Relaxed structures: Sc2AlN3

One point defect at a time was put into Sc2AlN3: N vacancy (site 2 of 2); Sc vacancy; Al-on-Sc antisite. The perfect cell has 30 atoms. Its lattice was held, and the atoms relaxed.

A neutral N vacancy (site 2 of 2) in Sc2AlN3 (Immm), 30-atom cell, relaxed in PBE (VASP):
{"group": "C2/m", "cell": {"a": 10.277, "b": 9.236, "c": 7.617, "beta": 118.35}, "sites": [["Al", "2a", 0, 0, 0], ["Al", "4i", 0.1057, 0.5, 0.4082], ["Al", "4i", 0.2111, 0, 0.8177], ["N", "4h", 0, 0.3451, 0.5], ["N", "4i", 0.1048, 0.5, 0.907], ["N", "4i", 0.2, 0, 0.3038], ["N", "8j", 0.0991, 0.1541, 0.8984], ["N", "8j", 0.1996, 0.3447, 0.3021], ["Sc", "4g", 0, 0.3336, 0], ["Sc", "8j", 0.1006, 0.1699, 0.3967], ["Sc", "8j", 0.1991, 0.333, 0.7993]]}

A neutral Sc vacancy in Sc2AlN3 (Immm), 30-atom cell, spin-polarized, relaxed in PBE (VASP):
29
Lattice="4.6279 2.2329 -4.6179 4.6279 2.2329 4.6179 6.1706 -4.4657 0" pbc="T T T"
Sc 10.797 -2.191 -3.083
N 7.675 -0.028 -3.145
Sc 3.102 -0.064 -1.564
Sc 6.094 -0.086 -1.593
Sc 12.418 0.086 -1.593
Sc 9.256 0 -1.455
N 9.285 -2.21 -1.427
N 6.171 2.233 -1.422
N 9.226 2.21 -1.427
N 6.294 -2.239 -1.331
Al 4.628 -2.233 -0.056
N 7.638 0.021 -0.057
N 10.874 -0.021 -0.057
Al 7.791 -2.114 0.027
Al 10.787 -2.056 0.01
N 4.616 -0.162 -0.007
N 1.543 0 -0.008
N 13.896 0.162 -0.007
Al 7.725 2.056 0.01
Al 10.721 2.114 0.027
N 9.283 -2.327 1.389
N 6.171 2.233 1.427
N 9.229 2.327 1.389
N 6.209 -2.205 1.473
Sc 3.087 -0.042 1.535
Sc 6.21 -0.007 1.535
Sc 12.301 0.007 1.535
Sc 10.782 -2.169 3.054
N 7.589 0.006 3.287

A neutral Al-on-Sc antisite in Sc2AlN3 (Immm), 30-atom cell, relaxed in PBE (VASP):
30
Lattice="4.6279 2.2329 -4.6179 4.6279 2.2329 4.6179 6.1706 -4.4657 0" pbc="T T T"
N 7.707 0.006 -3.186
Sc 4.627 2.227 -3.081
N 6.108 -2.227 -1.474
Sc 3.094 -0.028 -1.543
Sc 6.168 -0.023 -1.528
Sc 9.256 0 -1.522
Sc 12.343 0.023 -1.528
N 9.253 -2.233 -1.439
N 6.171 2.233 -1.434
N 9.258 2.233 -1.439
Al 4.628 -2.233 -0.024
Al 7.741 -2.207 0.022
N 1.543 0 0.002
N 4.633 0.022 0.004
N 7.761 -0.023 0.049
N 10.751 0.023 0.049
N 13.879 -0.022 0.004
Al 4.625 2.228 0.002
Al 7.716 2.238 0.002
Al 10.77 2.207 0.022
N 6.176 -2.239 1.432
N 9.256 -2.149 1.426
N 9.256 2.149 1.426
N 6.171 2.233 1.44
Sc 3.087 0.006 1.537
Sc 6.195 0.001 1.545
Al 9.256 0 1.476
Sc 12.316 -0.001 1.545
Sc 10.79 -2.205 3.074
N 7.776 -0.006 3.143
